Relaxed structures: MnS

In MnS, every Mn atom was replaced by Mg, Fe or Cd. Each began in the structure of MnS, and the atoms and the lattice relaxed within its symmetry.

FeS (R-3m), spin-polarized, unstable to distortion according to a learned potential, relaxed in PBEsol (VASP):
{"group": "R-3m", "cell": {"a": 3.111, "c": 9.369}, "sites": [["Fe", "3a", 0, 0, 0], ["S", "3b", 0, 0, 0.5]]}

FeS (R-3m), spin-polarized, unstable to distortion according to a learned potential, relaxed in LDA (CP2K):
{"group": "R-3m", "cell": {"a": 3.097, "c": 9.231}, "sites": [["Fe", "3a", 0, 0, 0], ["S", "3b", 0, 0, 0.5]]}

FeS (R-3m), held on the lattice of MnS, spin-polarized, relaxed in PBEsol (VASP):
{"group": "R-3m", "cell": {"a": 3.573, "c": 8.653}, "sites": [["Fe", "3a", 0, 0, 0], ["S", "3b", 0, 0, 0.5]]}
